Crystal record: V2MoIr (P4/mmm)

This crystal was modelled from V2MoRu (P4/mmm) by replacing Ru by Ir.

Method
Structure relaxed by r2SCAN in our DFT code. Also run on that structure: RPA@r2SCAN (VASP). Relaxed separately: the hybrid HSE06 (our DFT code) and PBEsol (our DFT code).

Computing times, on virtual CPUs of a shared AMD EPYC server
Method | k-points | One run
r2SCAN (our DFT code) | 9×9×12 | 33 s on 1 CPU
r2SCAN (VASP) | 9×9×12 | not given
PBEsol (our DFT code) | 9×9×12 | 24 s on 1 CPU
MS-B86bl (VASP) | 9×9×12 | not given
r2SCAN+SOC (our DFT code) | 9×9×12 | 98 s on 2 CPUs
HSE12s (our DFT code) | 7×7×10 | 55 s on 2 CPUs
HSE06 (our DFT code) | 7×7×10 | 45 s on 2 CPUs
RPA@r2SCAN (VASP) | n/a | not given
One run is the wall time to compute the 4-atom cell from scratch, at fixed geometry with those k-points, plus any analysis of its bands, orbitals and charges, which differs between methods. The RPA's time for a cell covers about twenty starts of its program, on the primitive cell and several k-meshes, which count as one run.

A machine-learned potential finds that this structure, once disturbed, distorts and gains at least 16 meV per atom. The RPA's numerical error is about 5 meV per atom in a crystal with a clear gap and 15 in one without, or at times three times that, so it doesn't resolve smaller differences. The Fermi velocity is from interpolated bands, which at times puts it 10 to 20% too low. HSE06 tends to make a metal's bands too wide and its moments too large, so a GGA is often nearer to measurement. The density of states is a broadened average over interpolated bands, and can be 20% or more from the value at the Fermi level itself.

Structure
Tetragonal, P4/mmm (No. 123), with a = 4.265 Å, c = 3.063 Å
V 2e (0, 1/2, 1/2)
Mo 1a (0, 0, 0)
Ir 1c (1/2, 1/2, 0)

Stability
At 0 K, PBEsol finds no imaginary vibration at the zone centre.

Properties
Formation energy (eV/atom): r2SCAN gives −0.371, HSE06 gives −0.405, PBEsol gives −0.322, RPA@r2SCAN gives −0.361
Volume per atom (Å³): r2SCAN gives 13.93, HSE06 gives 13.74, PBEsol gives 13.69
Bulk modulus (GPa): PBEsol gives 271
Density of states at E_F (states/eV per atom): r2SCAN gives 1.04, HSE06 gives 0.85, PBEsol gives 1.07
Shear modulus (GPa): PBEsol gives 101
Debye temperature from elasticity (K): PBEsol gives 407
Highest phonon at Γ (cm⁻¹): PBEsol gives 291
Mean Fermi velocity (10⁵ m/s): r2SCAN gives 3.2, HSE06 gives 3.7, PBEsol gives 3.2

It has no band gap in r2SCAN, and the states at the Fermi level are mainly V d. It has none in HSE12s or HSE06 either.